Monoclinic Zn4SiGe3O12 from first principles

This crystal was derived from ZnSiO3 (C2/c) by replacing 75% of the Si by Ge in an ordered pattern.

Structure relaxed by r2SCAN in the program VASP. Also run on that structure: the hybrid HSE06 (VASP). Relaxed separately: PBEsol (VASP).

Computing times, on virtual CPUs of a shared Intel Xeon server
Method | k-points | One run
r2SCAN (VASP) | 4×4×4 | not given
r2SCAN (GPAW) | 4×4×4 | 50 min on 8 CPUs
PBEsol (VASP) | 4×4×4 | not given
mBJ (VASP) | 4×4×4 | not given
PBEsol0 (VASP) | 2×2×2 | not given
HSE06 (VASP) | 2×2×2 | not given
One run is the wall time to compute the 20-atom cell from scratch, at fixed geometry with those k-points, plus any analysis of its bands, orbitals and charges, which differs between methods.

An atom moved by 0.9 Å as the cell relaxed, so its bonds may not be those that it was built with.

The crystal is monoclinic (Cm). Its primitive cell in extended XYZ format, in Å:
20
Lattice="5.6012 -4.7308 -0.3375 5.6147 4.7451 -0.3306 -2.5531 0 5.0487" pbc="T T T"
O 6.602 -2.274 0.169
O 2.017 2.355 4.19
O 3.237 -2.374 1.637
O 5.395 2.246 2.728
O -0.3 0.939 3.018
O 8.96 -0.959 1.361
O 7.572 1.021 3.829
O 0.968 -0.897 0.489
O 6.331 0.057 1.678
O 2.426 0 2.813
O 3.703 0 0.286
O 5.104 0.057 4.104
Ge 7.41 -0.775 0.577
Ge 1.253 0.833 3.804
Ge 2.526 -0.822 1.277
Si 6.13 0.833 3.1
Zn 4.932 -3.024 0.897
Zn 3.725 2.976 3.459
Zn 4.994 2.976 0.95
Zn 3.646 -3.024 3.441

Property | Method and value
Band gap (eV) | r2SCAN gives 3.32, HSE06 gives 4.67, PBEsol gives 2.66
Formation energy (eV/atom) | r2SCAN gives −1.917, PBEsol gives −1.780
Volume per atom (Å³) | r2SCAN gives 13.01, PBEsol gives 13.09
Harmonic-mean electron mass (m_e) | r2SCAN gives 0.359, PBEsol gives 0.343

In r2SCAN the valence edge is mainly O p and Zn d; the conduction edge is mainly O s and Zn s. The machine-learned potential MACE-MPA-0 disagrees on the volume per atom, giving 14.53 Å³.

At 0 K, the machine-learned potential MACE-MPA-0 finds it unstable, with imaginary vibration at the zone centre (down to 70i cm⁻¹).